MnIrCoNi5 (Pmmm)

This crystal was modelled from MnPtPdNi5 (Pmmm; itself made from MnNi3 by substitution) by replacing Pd by Co, then replacing Pt by Ir.

How was it computed?
PBEsol: plane-wave DFT (VASP), gave the structure
SevenNet-0: machine-learned potential, relaxed for itself
r2SCAN: meta-GGA DFT (VASP), at the PBEsol geometry

Computing times, on virtual CPUs of a shared server
Method | k-points | One run
PBEsol (VASP) | 10×7×7 | 2.8 min on 8 CPUs
r2SCAN (VASP) | 10×7×7 | 3.6 min on 12 CPUs
SevenNet-0 | n/a | under 1 s on 1 CPU
One run is the wall time to compute the 8-atom cell from scratch, at fixed geometry with those k-points, plus any analysis of its bands, orbitals and charges, which differs between methods.

The density of states is a broadened average over interpolated bands, and can be 20% or more from the value at the Fermi level itself. Bulk MnIrCoNi5 was computed with parallel spins. At its relaxed geometry under PBEsol, one antiparallel start ends about 20 meV per magnetic atom higher, and no other order was tried.

What does the calculation predict?
Property | PBEsol | SevenNet-0 | r2SCAN
Spin moment per atom (μB) | 1.02 | n/a | 1.31
Volume per atom (Å³) | 11.16 | 11.51 | n/a
Bulk modulus (GPa) | n/a | 193 | n/a
Density of states at E_F (states/eV per atom) | 1.33 | n/a | 0.65

It has no band gap in PBEsol. In Quantum ESPRESSO, PBEsol gives a density of states at E_F of 1.21 states/eV per atom.

What is known of its stability?
At 0 K, SevenNet-0 finds no imaginary vibration in a supercell of 64 atoms.

Where are the atoms?
The crystal is orthorhombic, Pmmm (No. 47), with a = 3.599 Å, b = 4.981 Å, c = 4.982 Å. Its sites are Mn 1g (0, 1/2, 1/2); Ni 4v (1/2, 0.251, 0.251), 1c (0, 0, 1/2); Co 1e (0, 1/2, 0); Ir 1a (0, 0, 0).